Relaxed structures: W4SeS7

One point defect at a time was put into a sheet of W4SeS7: S vacancy (site 1 of 3); S vacancy (site 2 of 3); S vacancy (site 3 of 3). The perfect cell has 36 atoms. Its lattice was held, and the atoms relaxed.

A sheet of W4SeS7, relaxed in PBEsol:
36
Lattice="0 10.9462 0 -9.4797 -5.4731 0 0 0 16.2988" pbc="T T F"
Se -6.32 -1.824 6.5
Se -3.16 3.649 6.5
Se 0 9.122 6.5
S -7.901 -4.56 6.669
S -3.16 -1.825 6.669
S -7.899 0.913 6.669
S -4.741 0.913 6.669
S -1.579 0.913 6.669
S -6.32 3.648 6.669
S 0 3.648 6.669
S -4.739 6.386 6.669
S -1.581 6.386 6.669
W -7.91 -0.906 8.229
W -4.729 -0.906 8.229
W -1.59 -0.906 8.229
W -6.32 1.824 8.23
W -3.16 1.812 8.229
W 0 1.824 8.23
W -7.889 4.567 8.229
W -4.75 4.567 8.229
W -1.569 4.567 8.229
W -6.32 7.285 8.229
W -3.16 7.297 8.23
W 0 7.285 8.229
S -7.901 -4.56 9.795
S -6.32 -1.824 9.768
S -7.898 0.913 9.795
S -4.741 0.913 9.795
S -1.579 0.913 9.795
S -6.32 3.647 9.795
S -3.16 3.649 9.768
S 0 3.647 9.795
S -4.739 6.386 9.795
S -1.581 6.386 9.795
S -3.16 9.12 9.795
S 0 9.122 9.768

A neutral S vacancy (site 1 of 3) in a sheet of W4SeS7, 36-atom cell, relaxed in PBEsol:
35
Lattice="0 10.9462 0 -9.4797 -5.4731 0 0 0 16.2988" pbc="T T F"
Se -6.363 -1.907 6.509
Se -9.43 3.728 6.509
Se -3.178 3.659 6.492
S -4.742 0.909 6.647
S -1.578 6.389 6.647
S -9.451 -1.893 6.684
S -3.141 -1.814 6.658
S -7.899 0.891 6.658
S -1.506 0.921 6.684
S -6.354 3.711 6.683
S -4.811 6.384 6.683
W -7.911 -0.937 8.231
W -4.735 -0.916 8.205
W -1.564 -0.89 8.231
W -9.474 1.822 8.205
W -6.324 1.829 8.208
W -3.154 1.812 8.208
W -4.773 4.58 8.235
W -1.566 4.563 8.208
W -3.166 7.299 8.208
W -9.421 -3.683 8.281
W -7.884 4.645 8.276
W -6.385 7.242 8.276
S -3.158 3.648 9.746
S -6.309 -1.847 9.77
S -3.16 -1.824 9.769
S -7.9 0.912 9.769
S -4.743 0.909 9.767
S -1.572 0.933 9.801
S -6.344 3.644 9.8
S -0.014 3.631 9.801
S -9.455 3.651 9.77
S -4.748 6.408 9.8
S -1.579 6.39 9.767
S -7.903 -4.559 9.888

A neutral S vacancy (site 2 of 3) in a sheet of W4SeS7, 36-atom cell, relaxed in PBEsol:
35
Lattice="0 10.9462 0 -9.4797 -5.4731 0 0 0 16.2988" pbc="T T F"
Se -6.331 -1.837 6.496
Se -3.177 3.645 6.496
Se -0.001 9.121 6.522
S -4.737 6.387 6.58
S -7.894 -4.541 6.665
S -7.899 0.912 6.699
S -4.741 0.913 6.695
S -1.58 0.913 6.699
S -6.3 3.644 6.665
S 0 3.648 6.695
S -1.59 6.404 6.663
S -3.149 9.103 6.663
W -4.728 -0.935 8.226
W -1.595 -0.914 8.25
W -7.865 4.581 8.224
W -4.75 4.637 8.178
W -1.594 4.582 8.226
W -6.259 7.251 8.178
W -3.219 7.263 8.18
W -0.009 7.285 8.25
W -9.473 -3.648 8.252
W -7.907 -0.913 8.252
W -6.316 1.83 8.252
W -3.164 1.818 8.252
S -6.284 -1.894 9.755
S -7.9 0.914 9.818
S -4.741 0.892 9.807
S -1.578 0.911 9.818
S -9.462 3.659 9.776
S -6.277 3.715 9.782
S -3.202 3.715 9.755
S -0.019 3.658 9.807
S -7.821 6.389 9.782
S -1.66 6.39 9.783
S -3.196 9.05 9.783

A neutral S vacancy (site 3 of 3) in a sheet of W4SeS7, 36-atom cell, relaxed in PBEsol:
35
Lattice="0 10.9462 0 -9.4797 -5.4731 0 0 0 16.2988" pbc="T T F"
Se -6.32 -1.824 6.403
Se -3.16 3.649 6.53
Se 0 9.122 6.53
S -9.47 -1.803 6.666
S -3.17 -1.803 6.666
S -7.914 0.893 6.666
S -4.726 0.893 6.666
S -1.579 0.913 6.695
S -6.32 3.648 6.695
S -7.876 6.383 6.666
S -4.763 6.383 6.666
S -1.581 6.386 6.695
W -9.453 -3.633 8.226
W -6.32 -3.585 8.18
W -7.844 -0.944 8.18
W -4.795 -0.944 8.18
W -6.32 1.793 8.226
W -3.187 7.313 8.226
W -1.599 -0.904 8.252
W -9.477 1.804 8.252
W -3.163 1.804 8.252
W -7.884 4.574 8.252
W -4.756 4.574 8.252
W -1.561 4.569 8.252
S -7.857 -4.492 9.782
S -9.398 -1.822 9.782
S -3.241 -1.822 9.782
S -7.861 0.84 9.782
S -4.778 0.84 9.782
S -1.559 0.924 9.806
S -6.32 3.624 9.806
S -3.16 3.649 9.791
S -1.601 6.398 9.806
S -4.783 6.455 9.782
S 0 9.122 9.791
